Relaxed structures: Mg2Hg5Te7

In Mg2Hg5Te7, every Mg atom was replaced by Be or Cd. Each began in the structure of Mg2Hg5Te7, and the atoms and the lattice relaxed within its symmetry.

Mg2Hg5Te7 (R3m), relaxed in PBEsol:
{"group": "R3m", "cell": {"a": 4.598, "c": 78.446}, "sites": [["Hg", "3a", 0, 0, 0.0007], ["Hg", "3a", 0, 0, 0.1422], ["Hg", "3a", 0, 0, 0.286], ["Hg", "3a", 0, 0, 0.5714], ["Hg", "3a", 0, 0, 0.8567], ["Mg", "3a", 0, 0, 0.428], ["Mg", "3a", 0, 0, 0.7145], ["Te", "3a", 0, 0, 0.0367], ["Te", "3a", 0, 0, 0.1781], ["Te", "3a", 0, 0, 0.3219], ["Te", "3a", 0, 0, 0.4636], ["Te", "3a", 0, 0, 0.6073], ["Te", "3a", 0, 0, 0.7501], ["Te", "3a", 0, 0, 0.8927]]}

Be2Hg5Te7 (R3m), relaxed in PBEsol:
{"group": "R3m", "cell": {"a": 4.419, "c": 76.737}, "sites": [["Be", "3a", 0, 0, 0.2819], ["Be", "3a", 0, 0, 0.5748], ["Hg", "3a", 0, 0, 0.1454], ["Hg", "3a", 0, 0, 0.4281], ["Hg", "3a", 0, 0, 0.7108], ["Hg", "3a", 0, 0, 0.8626], ["Hg", "3a", 0, 0, 0.9934], ["Te", "3a", 0, 0, 0.1092], ["Te", "3a", 0, 0, 0.2503], ["Te", "3a", 0, 0, 0.3919], ["Te", "3a", 0, 0, 0.5436], ["Te", "3a", 0, 0, 0.6746], ["Te", "3a", 0, 0, 0.8265], ["Te", "3a", 0, 0, 0.957]]}

Cd2Hg5Te7 (R3m), relaxed in r2SCAN:
{"group": "R3m", "cell": {"a": 4.648, "c": 79.554}, "sites": [["Cd", "3a", 0, 0, 0.4285], ["Cd", "3a", 0, 0, 0.7143], ["Hg", "3a", 0, 0, 0.0001], ["Hg", "3a", 0, 0, 0.1428], ["Hg", "3a", 0, 0, 0.2857], ["Hg", "3a", 0, 0, 0.5714], ["Hg", "3a", 0, 0, 0.857], ["Te", "3a", 0, 0, 0.0359], ["Te", "3a", 0, 0, 0.1785], ["Te", "3a", 0, 0, 0.3215], ["Te", "3a", 0, 0, 0.4642], ["Te", "3a", 0, 0, 0.6072], ["Te", "3a", 0, 0, 0.7501], ["Te", "3a", 0, 0, 0.8928]]}

Cd2Hg5Te7 (R3m), relaxed in PBEsol:
{"group": "R3m", "cell": {"a": 4.604, "c": 78.747}, "sites": [["Cd", "3a", 0, 0, 0.2857], ["Cd", "3a", 0, 0, 0.5715], ["Hg", "3a", 0, 0, 0.143], ["Hg", "3a", 0, 0, 0.4286], ["Hg", "3a", 0, 0, 0.7142], ["Hg", "3a", 0, 0, 0.8573], ["Hg", "3a", 0, 0, 0.9999], ["Te", "3a", 0, 0, 0.1072], ["Te", "3a", 0, 0, 0.2499], ["Te", "3a", 0, 0, 0.3928], ["Te", "3a", 0, 0, 0.5358], ["Te", "3a", 0, 0, 0.6785], ["Te", "3a", 0, 0, 0.8216], ["Te", "3a", 0, 0, 0.964]]}

Cd2Hg5Te7 (R3m), held on the lattice of Mg2Hg5Te7, relaxed in r2SCAN:
{"group": "R3m", "cell": {"a": 4.633, "c": 79.115}, "sites": [["Cd", "3a", 0, 0, 0.2857], ["Cd", "3a", 0, 0, 0.5715], ["Hg", "3a", 0, 0, 0.143], ["Hg", "3a", 0, 0, 0.4286], ["Hg", "3a", 0, 0, 0.7143], ["Hg", "3a", 0, 0, 0.8573], ["Hg", "3a", 0, 0, 0.9999], ["Te", "3a", 0, 0, 0.1072], ["Te", "3a", 0, 0, 0.2499], ["Te", "3a", 0, 0, 0.3928], ["Te", "3a", 0, 0, 0.5358], ["Te", "3a", 0, 0, 0.6785], ["Te", "3a", 0, 0, 0.8215], ["Te", "3a", 0, 0, 0.964]]}

Cd2Hg5Te7 (R3m), held on the lattice of Mg2Hg5Te7, relaxed in PBEsol:
{"group": "R3m", "cell": {"a": 4.598, "c": 78.447}, "sites": [["Cd", "3a", 0, 0, 0.4285], ["Cd", "3a", 0, 0, 0.7143], ["Hg", "3a", 0, 0, 0.0001], ["Hg", "3a", 0, 0, 0.1427], ["Hg", "3a", 0, 0, 0.2857], ["Hg", "3a", 0, 0, 0.5714], ["Hg", "3a", 0, 0, 0.857], ["Te", "3a", 0, 0, 0.036], ["Te", "3a", 0, 0, 0.1785], ["Te", "3a", 0, 0, 0.3216], ["Te", "3a", 0, 0, 0.4642], ["Te", "3a", 0, 0, 0.6072], ["Te", "3a", 0, 0, 0.7501], ["Te", "3a", 0, 0, 0.8928]]}
